Relaxed structures: TaCo2

In TaCo2, one Co atom in 16 was replaced by Mo or W. All runs used one cell of 24 atoms, in which the atoms and the lattice relaxed.

Mo substituting for Co in TaCo2 (Fd-3m), 1 in 16, spin-polarized, relaxed in r2SCAN (VASP):
{"group": "R-3m", "cell": {"a": 9.601, "c": 11.832}, "sites": [["Co", "9e", 0, 0.5, 0], ["Co", "18g", 0, 0.2503, 0.5], ["Co", "18h", 0.0847, 0.1695, 0.1703], ["Mo", "3a", 0, 0, 0], ["Ta", "6c", 0, 0, 0.3767], ["Ta", "18h", 0.0048, 0.5024, 0.3745]]}

Mo substituting for Co in TaCo2 (Fd-3m), 1 in 16, spin-polarized, relaxed in PBEsol (VASP):
{"group": "R-3m", "cell": {"a": 9.475, "c": 11.547}, "sites": [["Co", "9d", 0, 0.5, 0.5], ["Co", "18f", 0, 0.2488, 0], ["Co", "18h", 0.085, 0.17, 0.667], ["Mo", "3b", 0, 0, 0.5], ["Ta", "6c", 0, 0, 0.1234], ["Ta", "18h", 0.0106, 0.5053, 0.8747]]}

W substituting for Co in TaCo2 (Fd-3m), 1 in 16, spin-polarized, relaxed in r2SCAN (VASP):
{"group": "R-3m", "cell": {"a": 9.612, "c": 11.827}, "sites": [["Co", "9e", 0, 0.5, 0], ["Co", "18g", 0, 0.25, 0.5], ["Co", "18h", 0.085, 0.17, 0.17], ["Ta", "6c", 0, 0, 0.3763], ["Ta", "18h", 0.0051, 0.5025, 0.3744], ["W", "3a", 0, 0, 0]]}

W substituting for Co in TaCo2 (Fd-3m), 1 in 16, spin-polarized, relaxed in PBEsol (VASP):
{"group": "R-3m", "cell": {"a": 9.483, "c": 11.553}, "sites": [["Co", "9d", 0, 0.5, 0.5], ["Co", "18f", 0, 0.2486, 0], ["Co", "18h", 0.0853, 0.1706, 0.6671], ["Ta", "6c", 0, 0, 0.1234], ["Ta", "18h", 0.0108, 0.5054, 0.8747], ["W", "3b", 0, 0, 0.5]]}
